Relaxed structures: ZrMoN2

In ZrMoN2, every Zr atom was replaced by V or Ru. Each began in the structure of ZrMoN2, and the atoms and the lattice relaxed within its symmetry.

VMoN2 (R-3m), held on the lattice of ZrMoN2, spin-polarized, relaxed in PBE (VASP):
{"group": "R-3m", "cell": {"a": 3.198, "c": 15.037}, "sites": [["Mo", "3b", 0, 0, 0.5], ["N", "6c", 0, 0, 0.2537], ["V", "3a", 0, 0, 0]]}
